Relaxed structures: BaAu2SiTe3Se

A uniaxial stress strained BaAu2SiTe3Se along [100]. Positive strain is tensile. Indices refer to the conventional cell of the ordered crystal (P1). The atoms and the rest of the lattice relaxed, so that the only stress is the imposed one.

BaAu2SiTe3Se (P1), relaxed in HSE06:
8
Lattice="3.6362 -0.2243 5.9731 2.0432 6.0536 3.0369 -3.3852 0.072 6.1147" pbc="T T T"
Ba 2.098 5.969 3.149
Si -0.636 3.112 4.587
Se 1.651 3.001 4.7
Te -1.748 3.153 6.854
Au 2.001 3.98 6.932
Au 0.163 1.9 8.108
Te 2.189 0.823 9.338
Te 2.271 4.975 9.322

BaAu2SiTe3Se (P1), -1.6% uniaxial strain along [100], relaxed in HSE06:
8
Lattice="3.5858 -0.2226 6.0077 2.0228 6.0862 3.0497 -3.3189 0.0513 6.1367" pbc="T T T"
Ba 2.045 6.029 3.144
Si -0.611 3.114 4.607
Se 1.674 3.048 4.723
Te -1.714 3.145 6.877
Au 1.989 3.998 6.978
Au 0.185 1.874 8.127
Te 2.199 0.814 9.392
Te 2.215 4.971 9.382

BaAu2SiTe3Se (P1), -1.6% uniaxial strain along [100], relaxed in PBEsol:
8
Lattice="3.5803 -0.1489 6.0584 2.273 5.835 2.9909 -3.0561 -0.1807 6.0275" pbc="T T T"
Te -0.995 0.743 3.38
Si -0.355 2.894 4.58
Se 1.948 2.979 4.594
Ba 3.301 0.082 5.974
Te -1.352 2.873 6.9
Au 2.29 3.634 6.967
Au 0.617 1.489 7.977
Te 2.297 4.725 9.365

BaAu2SiTe3Se (P1), -1.6% uniaxial strain along [100], relaxed in r2SCAN:
8
Lattice="3.5983 -0.1569 6.0605 2.173 6.0274 3.0553 -3.273 -0.0483 6.1528" pbc="T T T"
Si -0.494 3.027 4.636
Se 1.802 3.005 4.736
Ba 3.477 -0.079 6.074
Te -1.583 3.062 6.921
Au 2.114 3.88 7.035
Au 0.344 1.804 8.163
Te 2.28 4.912 9.433
Te 2.344 0.772 9.475

BaAu2SiTe3Se (P1), -0.8% uniaxial strain along [100], relaxed in HSE06:
8
Lattice="3.61 -0.2227 5.9918 2.0324 6.0682 3.0447 -3.3516 0.0622 6.1274" pbc="T T T"
Ba 2.07 5.997 3.148
Si -0.624 3.112 4.599
Se 1.663 3.024 4.713
Te -1.732 3.149 6.867
Au 1.996 3.988 6.957
Au 0.173 1.888 8.12
Te 2.193 0.819 9.367
Te 2.242 4.973 9.355

BaAu2SiTe3Se (P1), -0.8% uniaxial strain along [100], relaxed in PBEsol:
8
Lattice="3.5956 -0.148 6.0484 2.2686 5.8098 2.9939 -3.0948 -0.1623 6.0324" pbc="T T T"
Te -1.05 0.747 3.393
Si -0.377 2.893 4.583
Se 1.93 2.943 4.589
Ba 3.332 0.075 6.001
Te -1.38 2.895 6.901
Au 2.299 3.616 6.951
Au 0.588 1.507 7.975
Te 2.303 4.723 9.342

BaAu2SiTe3Se (P1), -0.8% uniaxial strain along [100], relaxed in r2SCAN:
8
Lattice="3.6162 -0.1593 6.042 2.165 6.0101 3.0543 -3.3119 -0.0256 6.1486" pbc="T T T"
Si -0.517 3.03 4.63
Se 1.78 2.977 4.731
Ba 3.524 -0.106 6.078
Te -1.618 3.081 6.91
Au 2.107 3.877 7.015
Au 0.307 1.834 8.162
Te 2.295 4.919 9.405
Te 2.312 0.782 9.45

BaAu2SiTe3Se (P1), +0.8% uniaxial strain along [100], relaxed in HSE06:
8
Lattice="3.6626 -0.2278 5.9553 2.051 6.0432 3.0304 -3.4136 0.0831 6.1007" pbc="T T T"
Ba 2.119 5.947 3.153
Si -0.648 3.115 4.575
Se 1.639 2.986 4.685
Te -1.76 3.158 6.843
Au 2.007 3.975 6.908
Au 0.157 1.91 8.093
Te 2.189 0.827 9.31
Te 2.298 4.978 9.292

BaAu2SiTe3Se (P1), +0.8% uniaxial strain along [100], relaxed in PBEsol:
8
Lattice="3.6321 -0.145 6.0269 2.2792 5.767 2.992 -3.1675 -0.1419 6.0354" pbc="T T T"
Te -1.141 0.75 3.406
Si -0.405 2.884 4.58
Se 1.907 2.872 4.579
Ba 3.397 0.06 6.033
Te -1.425 2.917 6.891
Au 2.314 3.587 6.918
Au 0.545 1.544 7.972
Te 2.341 4.717 9.296

BaAu2SiTe3Se (P1), +0.8% uniaxial strain along [100], relaxed in r2SCAN:
8
Lattice="3.6577 -0.1667 6.0028 2.1584 5.9794 3.0466 -3.3847 0.012 6.1327" pbc="T T T"
Ba -0.038 0.006 0.075
Si -0.558 3.035 4.611
Se 1.741 2.927 4.713
Te -1.678 3.108 6.885
Au 2.098 3.872 6.969
Au 0.25 1.882 8.15
Te 2.335 4.93 9.343
Te 2.265 0.798 9.394

BaAu2SiTe3Se (P1), +1.6% uniaxial strain along [100], relaxed in HSE06:
8
Lattice="3.6891 -0.2281 5.9387 2.0623 6.0301 3.0253 -3.4428 0.094 6.087" pbc="T T T"
Ba 2.14 5.925 3.156
Si -0.659 3.116 4.564
Se 1.629 2.969 4.672
Te -1.77 3.161 6.833
Au 2.016 3.968 6.886
Au 0.153 1.921 8.082
Te 2.191 0.833 9.285
Te 2.328 4.981 9.262

BaAu2SiTe3Se (P1), +1.6% uniaxial strain along [100], relaxed in PBEsol:
8
Lattice="3.6468 -0.144 6.0182 2.283 5.744 2.9912 -3.206 -0.1324 6.0419" pbc="T T T"
Te -1.195 0.75 3.417
Se 1.893 2.831 4.577
Si -0.421 2.877 4.578
Ba 3.433 0.047 6.059
Te -1.451 2.932 6.885
Au 2.318 3.57 6.902
Au 0.515 1.568 7.978
Te 2.361 4.711 9.274

BaAu2SiTe3Se (P1), +1.6% uniaxial strain along [100], relaxed in r2SCAN:
8
Lattice="3.6804 -0.1666 5.9839 2.1632 5.9651 3.0427 -3.4175 0.0269 6.1213" pbc="T T T"
Ba 2.14 5.958 3.131
Si -0.573 3.035 4.601
Se 1.727 2.906 4.701
Te -1.697 3.117 6.873
Au 2.101 3.867 6.945
Au 0.234 1.902 8.142
Te 2.359 4.935 9.312
Te 2.255 0.805 9.367

BaAu2SiTe3Se (P1), +1.6% uniaxial strain along [100], other dimensions held, relaxed in HSE06:
8
Lattice="3.6961 -0.2288 5.9714 2.0785 6.0586 3.0357 -3.4358 0.0754 6.1144" pbc="T T T"
Ba 2.153 5.952 3.162
Si -0.648 3.121 4.584
Se 1.642 2.995 4.698
Te -1.753 3.15 6.858
Au 2.022 3.978 6.925
Au 0.177 1.92 8.112
Te 2.208 0.835 9.334
Te 2.343 4.983 9.306

BaAu2SiTe3Se (P1), +1.6% uniaxial strain along [100], other dimensions held, relaxed in PBEsol:
8
Lattice="3.6684 -0.1484 6.0392 2.3037 5.783 2.9942 -3.1851 -0.1485 6.0392" pbc="T T T"
Te -1.166 0.759 3.406
Si -0.399 2.887 4.577
Se 1.915 2.86 4.59
Ba 3.45 0.041 6.061
Te -1.421 2.915 6.891
Au 2.326 3.598 6.919
Au 0.558 1.568 7.991
Te 2.401 4.724 9.298

BaAu2SiTe3Se (P1), +1.6% uniaxial strain along [100], other dimensions held, relaxed in r2SCAN:
8
Lattice="3.6956 -0.1645 6.0218 2.1975 5.9927 3.0502 -3.4021 -0.0043 6.1432" pbc="T T T"
Ba 2.164 5.99 3.129
Si -0.548 3.034 4.618
Se 1.754 2.929 4.726
Te -1.662 3.094 6.897
Au 2.123 3.871 6.983
Au 0.28 1.891 8.168
Te 2.294 0.803 9.419
Te 2.395 4.932 9.356
